Relaxed structures: Sr3La3Si4

One point defect at a time was put into Sr3La3Si4: Si vacancy (site 2 of 3); Sr vacancy (12-fold site); Sr-on-La antisite (site 1 of 2). The perfect cell has 30 atoms. Its lattice was held, and the atoms relaxed.

Sr3La3Si4 (C2), relaxed in r2SCAN:
{"group": "C2", "cell": {"a": 11.251, "b": 11.447, "c": 4.604, "beta": 90.0}, "sites": [["La", "2a", 0, 0.6536, 0], ["La", "4c", 0.1744, 0.3274, 0], ["Si", "2b", 0, 0.2264, 0.5], ["Si", "2b", 0, 0.4364, 0.5], ["Si", "4c", 0.1088, 0.8195, 0.5002], ["Sr", "2a", 0, 0.0005, 0], ["Sr", "4c", 0.248, 0.0754, 0.5]]}

Sr3La3Si4 (C2), relaxed in PBEsol:
{"group": "C2", "cell": {"a": 11.107, "b": 11.288, "c": 4.505, "beta": 90.0}, "sites": [["La", "2a", 0, 0.6521, 0], ["La", "4c", 0.1746, 0.328, 0], ["Si", "2b", 0, 0.2264, 0.5], ["Si", "2b", 0, 0.4386, 0.5], ["Si", "4c", 0.11, 0.8189, 0.5], ["Sr", "2a", 0, 0.0007, 0], ["Sr", "4c", 0.2471, 0.075, 0.5001]]}

A neutral Si vacancy (site 2 of 3) in Sr3La3Si4 (C2), 30-atom cell, relaxed in r2SCAN:
{"group": "C2", "cell": {"a": 14.538, "b": 11.447, "c": 12.156, "beta": 118.45}, "sites": [["La", "2a", 0, 0.9847, 0], ["La", "4c", 0.0578, 0.6599, 0.8813], ["La", "4c", 0.1163, 0.1546, 0.7932], ["La", "4c", 0.1782, 0.4946, 0.6756], ["La", "4c", 0.2373, 0.1555, 0.5569], ["Si", "2b", 0, 0.0983, 0.5], ["Si", "4c", 0.036, 0.6494, 0.4278], ["Si", "4c", 0.1277, 0.1525, 0.2376], ["Si", "4c", 0.1635, 0.5575, 0.1664], ["Si", "4c", 0.1661, 0.7679, 0.1693], ["Si", "4c", 0.2014, 0.1526, 0.0921], ["Sr", "2a", 0, 0.3356, 0], ["Sr", "4c", 0.0787, 0.3993, 0.3355], ["Sr", "4c", 0.0791, 0.9147, 0.3397], ["Sr", "4c", 0.1719, 0.833, 0.6703], ["Sr", "4c", 0.2477, 0.4056, 0.9982]]}

A neutral Si vacancy (site 2 of 3) in Sr3La3Si4 (C2), 30-atom cell, relaxed in PBEsol:
{"group": "C2", "cell": {"a": 14.302, "b": 11.288, "c": 11.986, "beta": 118.87}, "sites": [["La", "2a", 0, 0.9842, 0], ["La", "4c", 0.0584, 0.6603, 0.8815], ["La", "4c", 0.1164, 0.1555, 0.7924], ["La", "4c", 0.1781, 0.4944, 0.6748], ["La", "4c", 0.2366, 0.1558, 0.5565], ["Si", "2b", 0, 0.094, 0.5], ["Si", "4c", 0.0361, 0.6495, 0.4266], ["Si", "4c", 0.1266, 0.1524, 0.2385], ["Si", "4c", 0.1631, 0.5573, 0.1664], ["Si", "4c", 0.1653, 0.7702, 0.1688], ["Si", "4c", 0.2017, 0.1524, 0.0914], ["Sr", "2a", 0, 0.3361, 0], ["Sr", "4c", 0.0772, 0.3982, 0.3376], ["Sr", "4c", 0.0786, 0.9141, 0.34], ["Sr", "4c", 0.1722, 0.8336, 0.6699], ["Sr", "4c", 0.2473, 0.4057, 0.998]]}

A neutral Sr vacancy (12-fold site) in Sr3La3Si4 (C2), 30-atom cell, relaxed in r2SCAN:
29
Lattice="4.6036 -5.6253 5.7235 -4.6036 5.6253 5.7235 -4.6036 -11.2507 0" pbc="T T T"
Sr -4.59 -11.256 0.026
Si -2.342 -5.639 0.692
Si -2.254 -10.051 1.986
La -4.509 -7.604 2.033
La 0 -3.667 1.974
Si -2.337 -1.194 2.034
Si -2.333 -5.457 3.074
La -4.612 0.041 3.947
La -4.467 -11.189 3.999
La -0.092 -11.184 3.998
Sr -2.329 -2.766 4.839
Sr 2.364 -8.407 4.86
Sr -6.88 -2.863 4.867
Sr 2.299 -2.908 4.878
Sr -2.36 2.835 4.869
Sr -4.439 -5.773 5.683
Sr -0.191 -5.753 5.669
Si -2.271 0.033 6.449
Si -2.29 -11.36 6.469
La -0.105 -9.258 7.624
La -4.493 -9.295 7.676
La -0.011 -1.952 7.695
Si -6.858 -6.865 7.797
Si -2.336 -4.376 7.789
Si 2.339 -4.388 7.815
La -4.732 -1.972 7.758
Si -2.331 -6.808 7.923
Si -2.33 -0.029 8.849
Si -2.262 -11.248 8.863

A neutral Sr vacancy (12-fold site) in Sr3La3Si4 (C2), 30-atom cell, relaxed in PBEsol:
29
Lattice="4.5053 -5.5533 5.6438 -4.5053 5.5533 5.6438 -4.5053 -11.1065 0" pbc="T T T"
Sr -4.491 -11.107 0.02
Si -2.285 -5.577 0.655
La 0.001 -3.611 1.941
Si -2.207 -9.908 1.97
La -4.422 -7.511 2.007
Si -2.284 -1.193 2.017
Si -2.285 -5.389 3.027
La -4.514 0.041 3.912
La -4.394 -11.036 3.96
La -0.078 -11.025 3.964
Sr 2.322 -8.294 4.799
Sr 2.245 -2.869 4.813
Sr -6.721 -2.842 4.803
Sr -2.285 -2.751 4.775
Sr -2.317 2.808 4.806
Sr -4.343 -5.724 5.595
Sr -0.178 -5.692 5.585
Si -2.229 0.022 6.334
Si -2.242 -11.204 6.36
La -0.097 -9.13 7.494
La -4.416 -9.176 7.569
La -4.609 -1.938 7.647
La -0.01 -1.931 7.576
Si -6.711 -6.786 7.705
Si -2.287 -4.305 7.68
Si 2.284 -4.316 7.708
Si -2.282 -6.734 7.82
Si -2.213 -11.101 8.745
Si -2.277 -0.019 8.729

A neutral Sr-on-La antisite (site 1 of 2) in Sr3La3Si4 (C2), 30-atom cell, relaxed in r2SCAN:
30
Lattice="4.6036 -5.6253 5.7235 -4.6036 5.6253 5.7235 -4.6036 -11.2507 0" pbc="T T T"
Sr 0 0 0.046
Si -2.302 -5.625 0.731
Si -2.236 -10.035 2.028
La -4.607 -7.555 1.967
La 0.003 -3.696 1.967
Si -2.367 -1.216 2.028
Si -2.302 -5.625 3.134
La 0.01 -11.252 3.968
La -4.614 0.002 3.968
Sr 0 0 3.995
Sr -6.914 -8.421 4.855
Sr -2.298 -8.436 4.853
Sr 2.304 -8.411 4.868
Sr -6.908 -2.84 4.868
Sr -2.306 -2.815 4.853
Sr 2.31 -2.829 4.855
Sr -4.579 -5.626 5.688
Sr -0.025 -5.625 5.688
Si -2.272 -11.252 6.484
Si -2.332 0.001 6.484
La -4.608 -9.297 7.72
La 0.001 -9.276 7.704
Si -6.839 -6.856 7.746
Si 2.236 -4.395 7.746
La -4.604 -1.975 7.704
La 0.004 -1.953 7.72
Si -2.3 -6.848 7.788
Si -2.303 -4.403 7.788
Si -2.282 -11.247 8.879
Si -2.321 -0.004 8.879

A neutral Sr-on-La antisite (site 1 of 2) in Sr3La3Si4 (C2), 30-atom cell, relaxed in PBEsol:
30
Lattice="4.5053 -5.5533 5.6438 -4.5053 5.5533 5.6438 -4.5053 -11.1065 0" pbc="T T T"
Sr 0 0 0.035
Si -2.253 -5.553 0.699
La -4.505 -7.466 1.94
La 0 -3.641 1.94
Si -2.187 -9.893 2.005
Si -2.318 -1.214 2.005
Si -2.253 -5.553 3.093
La 0.011 -11.107 3.934
La -4.516 0.001 3.934
Sr 0 0 3.946
Sr -6.768 -8.309 4.788
Sr -2.247 -8.32 4.789
Sr 2.257 -8.296 4.804
Sr -6.762 -2.81 4.804
Sr -2.259 -2.786 4.789
Sr 2.263 -2.797 4.788
Sr -4.483 -5.556 5.604
Sr -0.023 -5.551 5.604
Si -2.215 -11.109 6.374
Si -2.29 0.003 6.374
La -4.506 -9.175 7.602
La 0.001 -9.158 7.595
Si -6.692 -6.782 7.642
Si 2.186 -4.325 7.642
La -4.506 -1.948 7.595
La 0.001 -1.932 7.602
Si -2.253 -6.773 7.685
Si -2.252 -4.333 7.685
Si -2.239 -11.103 8.76
Si -2.266 -0.003 8.76
